LiGaVO4 (C2/c)

The starting structure is Materials Project mp-770840.

VASP relaxed the atoms and the lattice in PBE+U, with PBE PAW potentials (Li_sv, O, V_pv, Ga_d), a 520 eV cutoff, Gaussian smearing of 0.05 eV, U = 3.25 eV on V d and 5×5×6 k-points along the computed cell's own vectors. r2SCAN was run once at that geometry, with no U, from the same starting spins. The spins are collinear and spin–orbit coupling is left out, so no moment has an orbital part. An atom's moment is the part within a sphere round it, so the atoms' moments needn't add up to the cell's. In a test, such moments on V to Ni lay typically 0.2 to 0.4 μB from measured ordered moments. In a test, a search of spin orders like the one below ended with antiparallel spins for three in four known antiferromagnets, and with parallel ones for seven in eight ferromagnets.

Computing times, on virtual CPUs of a shared server
Method | k-points | Work | Runs | Total CPU time
PBE+U (VASP) | 5×5×6 | 1 cell of 14 atoms, relaxed | 8 | 8.6 h
r2SCAN (VASP) | 5×5×6 | 1 cell of 14 atoms, fixed geometry | 1 | 56 min
A total includes any relaxation, mostly from another method's geometry, and further runs for band edges, spin states, other properties or references, whose cells and meshes can differ.

The PBE+U formation energy is against the pure elements, each relaxed by the same method but with no U on V. It includes the fitted corrections of Wang et al. (2021) that the Materials Project uses: −0.687 eV for each O and −1.700 eV for each V. In a test on known compounds, such values lay typically 0.05 eV per atom from measured enthalpies, and over 0.18 in one case of ten. It doesn't show whether the crystal is stable against other compounds.

Property | Method and value
Net spin moment of the 14-atom cell | PBE+U gives 0.00 μB, r2SCAN gives 0.00 μB
Formation energy | PBE+U gives −2.385 eV/atom
Volume | PBE+U gives 10.63 Å³ per atom

In PBE+U the state given has antiparallel spins that cancel, and a gap at the computed k-points. Its spins started with sizes of 3 μB on V. The crystal was first relaxed from a start with parallel spins, and two other patterns of signs were then tried at that geometry. The lower lay 4 meV per atom of V below the first state, so it was relaxed in its turn and is the one given. The first had parallel spins, with a net moment of 2.00 μB for this cell. So small a difference leaves the true order open. The relaxation kept the symmetry of the atoms and their starting spins. Any distortions of under 0.02 Å were then averaged out.

The crystal is monoclinic (C2/c). Its 14-atom cell in fractional coordinates:
a, b, c = 5.956, 5.956, 5.874 Å; α, β, γ = 118.94°, 118.94°, 92.46°
Li 0.1354 0.8646 0.75
Li 0.8646 0.1354 0.25
O 0.7239 0.2589 0.9674
O 0.2589 0.7239 0.4674
O 0.7411 0.2761 0.5326
O 0.2761 0.7411 0.0326
O 0.2724 0.2844 0.0211
O 0.7156 0.7276 0.4789
O 0.2844 0.2724 0.5211
O 0.7276 0.7156 0.9789
V 0.5 0.5 0
V 0.5 0.5 0.5
Ga 0.5 0 0.5
Ga 0 0.5 0

Spin moments in μB, in the same order of atoms:
PBE+U: 0.00 0.00 0.00 0.00 0.00 0.00 −0.02 0.02 0.02 −0.02 1.01 −1.01 0.02 −0.02
r2SCAN: 0.00 0.00 0.00 0.00 0.00 0.00 −0.03 0.03 0.03 −0.03 0.98 −0.98 0.02 −0.02